Relaxed structures: C4Si

One point defect at a time was put into C4Si: Si vacancy; C-on-Si antisite; C vacancy (site 4 of 4). The perfect cell has 70 atoms. Its lattice was held, and the atoms relaxed.

C4Si (R-3m), relaxed in r2SCAN:
{"group": "R-3m", "cell": {"a": 2.77, "c": 34.239}, "sites": [["C", "6c", 0, 0, 0.1295], ["C", "6c", 0, 0, 0.2807], ["C", "6c", 0, 0, 0.3256], ["C", "6c", 0, 0, 0.4777], ["Si", "6c", 0, 0, 0.074]]}

C4Si (R-3m), relaxed in r2SCAN+rVV10:
{"group": "R-3m", "cell": {"a": 2.767, "c": 34.216}, "sites": [["C", "6c", 0, 0, 0.1295], ["C", "6c", 0, 0, 0.2807], ["C", "6c", 0, 0, 0.3257], ["C", "6c", 0, 0, 0.4777], ["Si", "6c", 0, 0, 0.0741]]}

A neutral Si vacancy in C4Si (R-3m), 70-atom cell, relaxed in r2SCAN:
{"group": "R3", "cell": {"a": 7.328, "c": 34.239}, "sites": [["C", "3a", 0, 0, 0.132], ["C", "3a", 0, 0, 0.281], ["C", "3a", 0, 0, 0.3257], ["C", "3a", 0, 0, 0.4772], ["C", "3a", 0, 0, 0.5221], ["C", "3a", 0, 0, 0.6751], ["C", "3a", 0, 0, 0.7197], ["C", "3a", 0, 0, 0.8702], ["C", "9b", 0.0456, 0.2303, 0.1447], ["C", "9b", 0.0468, 0.2367, 0.9915], ["C", "9b", 0.0473, 0.2385, 0.9471], ["C", "9b", 0.0477, 0.2384, 0.1893], ["C", "9b", 0.0485, 0.2373, 0.5372], ["C", "9b", 0.0507, 0.2392, 0.3414], ["C", "9b", 0.051, 0.2413, 0.7962], ["C", "9b", 0.0608, 0.2429, 0.386], ["C", "9b", 0.142, 0.7168, 0.1295], ["C", "9b", 0.1422, 0.7139, 0.8707], ["C", "9b", 0.1424, 0.7145, 0.4774], ["C", "9b", 0.1425, 0.7135, 0.2815], ["C", "9b", 0.1427, 0.7147, 0.5222], ["C", "9b", 0.146, 0.7173, 0.3257], ["C", "9b", 0.1502, 0.7115, 0.6744], ["C", "9b", 0.1639, 0.7068, 0.7173], ["Si", "3a", 0, 0, 0.9253], ["Si", "9b", 0.0472, 0.2368, 0.5923], ["Si", "9b", 0.0578, 0.251, 0.741], ["Si", "9b", 0.1425, 0.7135, 0.9258], ["Si", "9b", 0.1453, 0.7312, 0.0744]]}

A neutral Si vacancy in C4Si (R-3m), 70-atom cell, relaxed in PBEsol:
{"group": "R3", "cell": {"a": 7.297, "c": 34.273}, "sites": [["C", "3a", 0, 0, 0.1321], ["C", "3a", 0, 0, 0.2814], ["C", "3a", 0, 0, 0.3259], ["C", "3a", 0, 0, 0.4772], ["C", "3a", 0, 0, 0.522], ["C", "3a", 0, 0, 0.6752], ["C", "3a", 0, 0, 0.7195], ["C", "3a", 0, 0, 0.8699], ["C", "9b", 0.0457, 0.231, 0.1447], ["C", "9b", 0.0468, 0.2371, 0.9914], ["C", "9b", 0.0473, 0.2387, 0.9474], ["C", "9b", 0.0477, 0.2384, 0.1892], ["C", "9b", 0.0484, 0.237, 0.5369], ["C", "9b", 0.0506, 0.2411, 0.7965], ["C", "9b", 0.0509, 0.2392, 0.3413], ["C", "9b", 0.0618, 0.2438, 0.3857], ["C", "9b", 0.1421, 0.713, 0.282], ["C", "9b", 0.1422, 0.7138, 0.8703], ["C", "9b", 0.1423, 0.7168, 0.1298], ["C", "9b", 0.1425, 0.7146, 0.4774], ["C", "9b", 0.1427, 0.7148, 0.5222], ["C", "9b", 0.1448, 0.7161, 0.326], ["C", "9b", 0.1504, 0.7114, 0.6742], ["C", "9b", 0.1714, 0.7045, 0.7172], ["Si", "3a", 0, 0, 0.9251], ["Si", "9b", 0.0467, 0.236, 0.5922], ["Si", "9b", 0.0604, 0.2529, 0.7412], ["Si", "9b", 0.1423, 0.7131, 0.9255], ["Si", "9b", 0.1446, 0.7321, 0.0746]]}

A neutral Si vacancy in C4Si (R-3m), 70-atom cell, relaxed in r2SCAN+rVV10:
{"group": "R3", "cell": {"a": 7.32, "c": 34.216}, "sites": [["C", "3a", 0, 0, 0.1319], ["C", "3a", 0, 0, 0.281], ["C", "3a", 0, 0, 0.3257], ["C", "3a", 0, 0, 0.4772], ["C", "3a", 0, 0, 0.5221], ["C", "3a", 0, 0, 0.6752], ["C", "3a", 0, 0, 0.7197], ["C", "3a", 0, 0, 0.8702], ["C", "9b", 0.0456, 0.2305, 0.1447], ["C", "9b", 0.0468, 0.2368, 0.9915], ["C", "9b", 0.0473, 0.2385, 0.9471], ["C", "9b", 0.0477, 0.2384, 0.1893], ["C", "9b", 0.0485, 0.2372, 0.5372], ["C", "9b", 0.0507, 0.2391, 0.3413], ["C", "9b", 0.0509, 0.2413, 0.7963], ["C", "9b", 0.0609, 0.243, 0.386], ["C", "9b", 0.1421, 0.7168, 0.1295], ["C", "9b", 0.1422, 0.7139, 0.8707], ["C", "9b", 0.1424, 0.7145, 0.4774], ["C", "9b", 0.1424, 0.7135, 0.2815], ["C", "9b", 0.1427, 0.7147, 0.5222], ["C", "9b", 0.1458, 0.7171, 0.3257], ["C", "9b", 0.1502, 0.7115, 0.6744], ["C", "9b", 0.1649, 0.7064, 0.7173], ["Si", "3a", 0, 0, 0.9253], ["Si", "9b", 0.0471, 0.2367, 0.5923], ["Si", "9b", 0.0581, 0.2513, 0.7411], ["Si", "9b", 0.1425, 0.7135, 0.9257], ["Si", "9b", 0.1452, 0.7313, 0.0745]]}

A neutral C-on-Si antisite in C4Si (R-3m), 70-atom cell, relaxed in r2SCAN:
{"group": "R3", "cell": {"a": 7.328, "c": 34.239}, "sites": [["C", "3a", 0, 0, 0.0716], ["C", "3a", 0, 0, 0.1247], ["C", "3a", 0, 0, 0.2808], ["C", "3a", 0, 0, 0.3258], ["C", "3a", 0, 0, 0.4775], ["C", "3a", 0, 0, 0.5221], ["C", "3a", 0, 0, 0.6747], ["C", "3a", 0, 0, 0.7194], ["C", "3a", 0, 0, 0.8704], ["C", "9b", 0.0465, 0.2381, 0.5369], ["C", "9b", 0.0468, 0.2372, 0.7958], ["C", "9b", 0.0469, 0.2352, 0.1881], ["C", "9b", 0.047, 0.2362, 0.9929], ["C", "9b", 0.0474, 0.2377, 0.1427], ["C", "9b", 0.0476, 0.2379, 0.9477], ["C", "9b", 0.0489, 0.2389, 0.3413], ["C", "9b", 0.0547, 0.2411, 0.3861], ["C", "9b", 0.1415, 0.7128, 0.2811], ["C", "9b", 0.1424, 0.7139, 0.3264], ["C", "9b", 0.1427, 0.7143, 0.5221], ["C", "9b", 0.1427, 0.7143, 0.4774], ["C", "9b", 0.1437, 0.7139, 0.8701], ["C", "9b", 0.1442, 0.7146, 0.1292], ["C", "9b", 0.148, 0.7126, 0.6757], ["C", "9b", 0.1625, 0.7079, 0.7219], ["Si", "3a", 0, 0, 0.926], ["Si", "9b", 0.0463, 0.2378, 0.5928], ["Si", "9b", 0.0517, 0.2422, 0.7408], ["Si", "9b", 0.1429, 0.7145, 0.926], ["Si", "9b", 0.145, 0.721, 0.0742]]}

A neutral C-on-Si antisite in C4Si (R-3m), 70-atom cell, relaxed in PBEsol:
{"group": "R3", "cell": {"a": 7.297, "c": 34.273}, "sites": [["C", "3a", 0, 0, 0.0717], ["C", "3a", 0, 0, 0.1246], ["C", "3a", 0, 0, 0.2812], ["C", "3a", 0, 0, 0.3259], ["C", "3a", 0, 0, 0.4775], ["C", "3a", 0, 0, 0.5221], ["C", "3a", 0, 0, 0.6746], ["C", "3a", 0, 0, 0.719], ["C", "3a", 0, 0, 0.8701], ["C", "9b", 0.0463, 0.2381, 0.5365], ["C", "9b", 0.0467, 0.237, 0.7961], ["C", "9b", 0.0469, 0.2352, 0.188], ["C", "9b", 0.0471, 0.2364, 0.993], ["C", "9b", 0.0474, 0.2375, 0.1426], ["C", "9b", 0.0476, 0.2379, 0.9482], ["C", "9b", 0.0488, 0.2389, 0.3412], ["C", "9b", 0.055, 0.2414, 0.3857], ["C", "9b", 0.1412, 0.7126, 0.2816], ["C", "9b", 0.1421, 0.7136, 0.3265], ["C", "9b", 0.1427, 0.7143, 0.5221], ["C", "9b", 0.1428, 0.7143, 0.4774], ["C", "9b", 0.1437, 0.7139, 0.8697], ["C", "9b", 0.1441, 0.7143, 0.1294], ["C", "9b", 0.1478, 0.7126, 0.6757], ["C", "9b", 0.1632, 0.7075, 0.7217], ["Si", "3a", 0, 0, 0.9258], ["Si", "9b", 0.046, 0.2377, 0.5927], ["Si", "9b", 0.052, 0.2421, 0.741], ["Si", "9b", 0.143, 0.7146, 0.9258], ["Si", "9b", 0.145, 0.721, 0.0744]]}

A neutral C-on-Si antisite in C4Si (R-3m), 70-atom cell, relaxed in r2SCAN+rVV10:
{"group": "R3", "cell": {"a": 7.32, "c": 34.216}, "sites": [["C", "3a", 0, 0, 0.0717], ["C", "3a", 0, 0, 0.1247], ["C", "3a", 0, 0, 0.2808], ["C", "3a", 0, 0, 0.3258], ["C", "3a", 0, 0, 0.4775], ["C", "3a", 0, 0, 0.5222], ["C", "3a", 0, 0, 0.6747], ["C", "3a", 0, 0, 0.7194], ["C", "3a", 0, 0, 0.8704], ["C", "9b", 0.0465, 0.2381, 0.5369], ["C", "9b", 0.0467, 0.2372, 0.7958], ["C", "9b", 0.0469, 0.2352, 0.1881], ["C", "9b", 0.0471, 0.2362, 0.9929], ["C", "9b", 0.0474, 0.2376, 0.1427], ["C", "9b", 0.0476, 0.2379, 0.9477], ["C", "9b", 0.0488, 0.2389, 0.3413], ["C", "9b", 0.0547, 0.2411, 0.3861], ["C", "9b", 0.1414, 0.7128, 0.2811], ["C", "9b", 0.1423, 0.7138, 0.3264], ["C", "9b", 0.1427, 0.7143, 0.5221], ["C", "9b", 0.1427, 0.7143, 0.4774], ["C", "9b", 0.1437, 0.7139, 0.87], ["C", "9b", 0.1442, 0.7145, 0.1292], ["C", "9b", 0.1479, 0.7126, 0.6757], ["C", "9b", 0.1625, 0.7079, 0.7219], ["Si", "3a", 0, 0, 0.926], ["Si", "9b", 0.0462, 0.2378, 0.5928], ["Si", "9b", 0.0517, 0.2422, 0.7409], ["Si", "9b", 0.1429, 0.7145, 0.9259], ["Si", "9b", 0.145, 0.721, 0.0742]]}

A neutral C vacancy (site 4 of 4) in C4Si (R-3m), 70-atom cell, spin-polarized, relaxed in r2SCAN:
{"group": "R3", "cell": {"a": 7.328, "c": 34.239}, "sites": [["C", "3a", 0, 0, 0.1029], ["C", "3a", 0, 0, 0.1477], ["C", "3a", 0, 0, 0.2991], ["C", "3a", 0, 0, 0.5584], ["C", "3a", 0, 0, 0.7096], ["C", "3a", 0, 0, 0.7544], ["C", "3a", 0, 0, 0.9561], ["C", "9b", 0.0392, 0.2352, 0.2248], ["C", "9b", 0.0474, 0.2374, 0.7699], ["C", "9b", 0.0475, 0.2353, 0.9652], ["C", "9b", 0.0475, 0.2375, 0.8147], ["C", "9b", 0.0479, 0.2382, 0.4208], ["C", "9b", 0.0479, 0.2381, 0.3761], ["C", "9b", 0.0495, 0.2384, 0.6176], ["C", "9b", 0.0508, 0.236, 0.5728], ["C", "9b", 0.1083, 0.7228, 0.5566], ["C", "9b", 0.1366, 0.7052, 0.9061], ["C", "9b", 0.1403, 0.7109, 0.9508], ["C", "9b", 0.1427, 0.7144, 0.1472], ["C", "9b", 0.1428, 0.7141, 0.7541], ["C", "9b", 0.1432, 0.7146, 0.7091], ["C", "9b", 0.1436, 0.7151, 0.1028], ["C", "9b", 0.1441, 0.7155, 0.2993], ["Si", "3a", 0, 0, 0.3544], ["Si", "3a", 0, 0, 0.5026], ["Si", "9b", 0.0477, 0.2385, 0.1695], ["Si", "9b", 0.0481, 0.2388, 0.0209], ["Si", "9b", 0.1421, 0.7144, 0.5035], ["Si", "9b", 0.1434, 0.7145, 0.3545]]}

A neutral C vacancy (site 4 of 4) in C4Si (R-3m), 70-atom cell, spin-polarized, relaxed in PBEsol:
{"group": "R3", "cell": {"a": 7.297, "c": 34.273}, "sites": [["C", "3a", 0, 0, 0.0402], ["C", "3a", 0, 0, 0.2425], ["C", "3a", 0, 0, 0.3886], ["C", "3a", 0, 0, 0.433], ["C", "3a", 0, 0, 0.5845], ["C", "3a", 0, 0, 0.8445], ["C", "3a", 0, 0, 0.9957], ["C", "9b", 0.0389, 0.235, 0.5108], ["C", "9b", 0.0474, 0.2375, 0.0555], ["C", "9b", 0.0476, 0.2377, 0.1], ["C", "9b", 0.0477, 0.2359, 0.2506], ["C", "9b", 0.048, 0.2383, 0.7066], ["C", "9b", 0.0481, 0.2382, 0.6622], ["C", "9b", 0.0492, 0.2384, 0.9033], ["C", "9b", 0.0501, 0.2363, 0.8585], ["C", "9b", 0.1081, 0.7231, 0.8424], ["C", "9b", 0.1367, 0.7053, 0.1918], ["C", "9b", 0.1404, 0.7112, 0.2365], ["C", "9b", 0.1427, 0.7142, 0.4325], ["C", "9b", 0.1429, 0.7142, 0.0399], ["C", "9b", 0.1433, 0.7146, 0.9952], ["C", "9b", 0.1435, 0.715, 0.3884], ["C", "9b", 0.144, 0.7153, 0.5846], ["Si", "3a", 0, 0, 0.6398], ["Si", "3a", 0, 0, 0.7887], ["Si", "9b", 0.0481, 0.2391, 0.3064], ["Si", "9b", 0.0481, 0.2387, 0.4555], ["Si", "9b", 0.1423, 0.7144, 0.7895], ["Si", "9b", 0.1434, 0.7144, 0.6399]]}

A neutral C vacancy (site 4 of 4) in C4Si (R-3m), 70-atom cell, spin-polarized, relaxed in r2SCAN+rVV10:
{"group": "R3", "cell": {"a": 7.32, "c": 34.216}, "sites": [["C", "3a", 0, 0, 0.1382], ["C", "3a", 0, 0, 0.183], ["C", "3a", 0, 0, 0.3845], ["C", "3a", 0, 0, 0.5315], ["C", "3a", 0, 0, 0.5763], ["C", "3a", 0, 0, 0.7277], ["C", "3a", 0, 0, 0.987], ["C", "9b", 0.0393, 0.2352, 0.6534], ["C", "9b", 0.0474, 0.2374, 0.1985], ["C", "9b", 0.0475, 0.2376, 0.2433], ["C", "9b", 0.0475, 0.2354, 0.3937], ["C", "9b", 0.0479, 0.2382, 0.8494], ["C", "9b", 0.0479, 0.2381, 0.8046], ["C", "9b", 0.0494, 0.2383, 0.0462], ["C", "9b", 0.0506, 0.2361, 0.0014], ["C", "9b", 0.1088, 0.7227, 0.9852], ["C", "9b", 0.1368, 0.7053, 0.3347], ["C", "9b", 0.1404, 0.7111, 0.3794], ["C", "9b", 0.1427, 0.7143, 0.5758], ["C", "9b", 0.1429, 0.7141, 0.1827], ["C", "9b", 0.1432, 0.7146, 0.1377], ["C", "9b", 0.1436, 0.7151, 0.5314], ["C", "9b", 0.1441, 0.7155, 0.7278], ["Si", "3a", 0, 0, 0.7829], ["Si", "3a", 0, 0, 0.9312], ["Si", "9b", 0.0477, 0.2385, 0.5981], ["Si", "9b", 0.0481, 0.2388, 0.4495], ["Si", "9b", 0.1422, 0.7143, 0.9321], ["Si", "9b", 0.1434, 0.7145, 0.783]]}
